Sc3N2 (P-3m1)

The starting structure is a calculated one from the Alexandria database (agm002346463).

r2SCAN: meta-GGA DFT, gave the structure
HSE06: hybrid DFT, relaxed for itself

Computing times, on virtual CPUs of a shared AMD EPYC server
Method | k-points | One run
r2SCAN | 13×13×5 | 21 s on 1 CPU
r2SCAN+D3(BJ) | 13×13×5 | 15 s on 1 CPU
HSE06 | 11×11×4 | 42 s on 2 CPUs
HISS | 11×11×4 | 44 s on 2 CPUs
One run is the wall time to compute the 5-atom cell from scratch, at fixed geometry with those k-points, plus any analysis of its bands, orbitals and charges, which differs between methods.

The plasma energy is the unscreened one, from the bands' slopes on the Fermi surface, which was sampled on a fine grid of its own, and not on the k-mesh. It is not the plasmon's energy, which is shifted by transitions between bands. Among metals that have been measured, Drude fits to optical data mostly come within 10% of such values for simple and noble metals. They are up to about 40% lower for transition metals and their compounds, and lower still for strongly correlated ones. The mean over directions is a root mean square, and can be far from the value in any one direction: here the values in the basal plane and along c differ by a factor of up to 2.5. The resistivity is only the part that phonons cause in a perfect, ordered crystal, by the Boltzmann equation with harmonic phonons and no thermal expansion. In tests, half of 74 compounds measured 1.1 to 2 times r2SCAN's value, or 1.2 to 2.1 times PBEsol's, in part from their defects. A quarter measured more, carbides often several times as much, and a few about a third less than was computed. The mean over directions is the inverse of the mean conductivity, and is near a polycrystal's value. HSE06 tends to make a metal's bands too wide and its moments too large, so a GGA is often nearer to measurement.

data_Sc3N2
_symmetry_space_group_name_H-M 'P-3m1'
_symmetry_Int_Tables_number 164
_cell_length_a 3.211
_cell_length_b 3.211
_cell_length_c 7.921
_cell_angle_alpha 90
_cell_angle_beta 90
_cell_angle_gamma 120
loop_
_atom_site_label
_atom_site_fract_x
_atom_site_fract_y
_atom_site_fract_z
N1 0.6667 0.3333 0.1696
Sc1 0 0 0
Sc2 0.3333 0.6667 0.3133

At 0 K, r2SCAN finds no imaginary vibration in a supercell of 250 atoms, though the machine-learned potential SevenNet-0 finds almost no stiffness against one strain.

Formation energy (eV/atom): r2SCAN gives −1.771, HSE06 gives −1.691
Volume per atom (Å³): r2SCAN gives 14.15, HSE06 gives 14.04
Resistivity from phonons at 300 K (mean over directions), in μΩ cm: r2SCAN gives 20.7
Drude plasma energy (mean over directions), in eV: r2SCAN gives 3.27

It has no band gap in r2SCAN, and the states at the Fermi level are mainly Sc d. It has none in HSE06 or HISS either.